Relaxed structures: MgSe

The amount of Rh in MgSe was varied, by putting it in place of one Mg atom in cells of 54, 32 and 16 atoms. In each cell the atoms and the lattice relaxed.

Rh substituting for Mg in MgSe (F-43m), 3.7% Rh, spin-polarized, relaxed in HSE06:
{"group": "F-43m", "cell": {"a": 17.849}, "sites": [["Mg", "16e", 0.1667, 0.1667, 0.6667], ["Mg", "16e", 0.1667, 0.1667, 0.3333], ["Mg", "24f", 0, 0, 0.3334], ["Mg", "48h", 0.0004, 0.1664, 0.8336], ["Rh", "4a", 0, 0, 0], ["Se", "4d", 0.25, 0.25, 0.75], ["Se", "16e", 0.0822, 0.0822, 0.0822], ["Se", "16e", 0.0833, 0.0833, 0.4167], ["Se", "24g", 0.0832, 0.25, 0.25], ["Se", "48h", 0.0833, 0.0833, 0.7499]]}

Rh substituting for Mg in MgSe (F-43m), 3.7% Rh, spin-polarized, relaxed in PBEsol:
{"group": "F-43m", "cell": {"a": 17.787}, "sites": [["Mg", "16e", 0.1667, 0.1667, 0.6667], ["Mg", "16e", 0.1667, 0.1667, 0.3333], ["Mg", "24f", 0, 0, 0.3334], ["Mg", "48h", 0.0004, 0.166, 0.834], ["Rh", "4a", 0, 0, 0], ["Se", "4d", 0.25, 0.25, 0.75], ["Se", "16e", 0.0807, 0.0807, 0.0807], ["Se", "16e", 0.0834, 0.0834, 0.4166], ["Se", "24g", 0.083, 0.25, 0.25], ["Se", "48h", 0.0833, 0.0833, 0.7499]]}

Rh substituting for Mg in MgSe (F-43m), 3.7% Rh, spin-polarized, relaxed in r2SCAN:
{"group": "F-43m", "cell": {"a": 17.827}, "sites": [["Mg", "16e", 0.1667, 0.1667, 0.6667], ["Mg", "16e", 0.1667, 0.1667, 0.3333], ["Mg", "24f", 0, 0, 0.3334], ["Mg", "48h", 0.0004, 0.1663, 0.8337], ["Rh", "4a", 0, 0, 0], ["Se", "4d", 0.25, 0.25, 0.75], ["Se", "16e", 0.0821, 0.0821, 0.0821], ["Se", "16e", 0.0833, 0.0833, 0.4167], ["Se", "24g", 0.0831, 0.25, 0.25], ["Se", "48h", 0.0833, 0.0833, 0.7499]]}

Rh substituting for Mg in MgSe (F-43m), 6.25% Rh, spin-polarized, relaxed in HSE06:
{"group": "I-43m", "cell": {"a": 11.893}, "sites": [["Mg", "6b", 0, 0, 0.5], ["Mg", "24g", 0.0009, 0.2493, 0.2493], ["Rh", "2a", 0, 0, 0], ["Se", "8c", 0.1232, 0.1232, 0.8768], ["Se", "24g", 0.1244, 0.3745, 0.6255]]}

Rh substituting for Mg in MgSe (F-43m), 6.25% Rh, spin-polarized, relaxed in PBEsol:
{"group": "I-43m", "cell": {"a": 11.845}, "sites": [["Mg", "6b", 0, 0, 0.5], ["Mg", "24g", 0.0012, 0.2486, 0.2486], ["Rh", "2a", 0, 0, 0], ["Se", "8c", 0.1209, 0.1209, 0.8791], ["Se", "24g", 0.1242, 0.3741, 0.6259]]}

Rh substituting for Mg in MgSe (F-43m), 6.25% Rh, spin-polarized, relaxed in r2SCAN:
{"group": "I-43m", "cell": {"a": 11.878}, "sites": [["Mg", "6b", 0, 0, 0.5], ["Mg", "24g", 0.001, 0.2493, 0.2493], ["Rh", "2a", 0, 0, 0], ["Se", "8c", 0.1231, 0.1231, 0.8769], ["Se", "24g", 0.1244, 0.3745, 0.6255]]}

Rh substituting for Mg in MgSe (F-43m), 12.5% Rh, spin-polarized, relaxed in HSE06:
{"group": "F-43m", "cell": {"a": 11.88}, "sites": [["Mg", "4b", 0, 0, 0.5], ["Mg", "24g", 0.0009, 0.25, 0.75], ["Rh", "4a", 0, 0, 0], ["Se", "16e", 0.1238, 0.1238, 0.1238], ["Se", "16e", 0.1249, 0.1249, 0.6249]]}

Rh substituting for Mg in MgSe (F-43m), 12.5% Rh, spin-polarized, relaxed in PBEsol:
{"group": "F-43m", "cell": {"a": 11.815}, "sites": [["Mg", "4b", 0, 0, 0.5], ["Mg", "24g", 0.0009, 0.25, 0.75], ["Rh", "4a", 0, 0, 0], ["Se", "16e", 0.1217, 0.1217, 0.1217], ["Se", "16e", 0.1248, 0.1248, 0.6248]]}

Rh substituting for Mg in MgSe (F-43m), 12.5% Rh, spin-polarized, relaxed in r2SCAN:
{"group": "F-43m", "cell": {"a": 11.864}, "sites": [["Mg", "4b", 0, 0, 0.5], ["Mg", "24g", 0.001, 0.25, 0.75], ["Rh", "4a", 0, 0, 0], ["Se", "16e", 0.1237, 0.1237, 0.1237], ["Se", "16e", 0.1248, 0.1248, 0.6248]]}
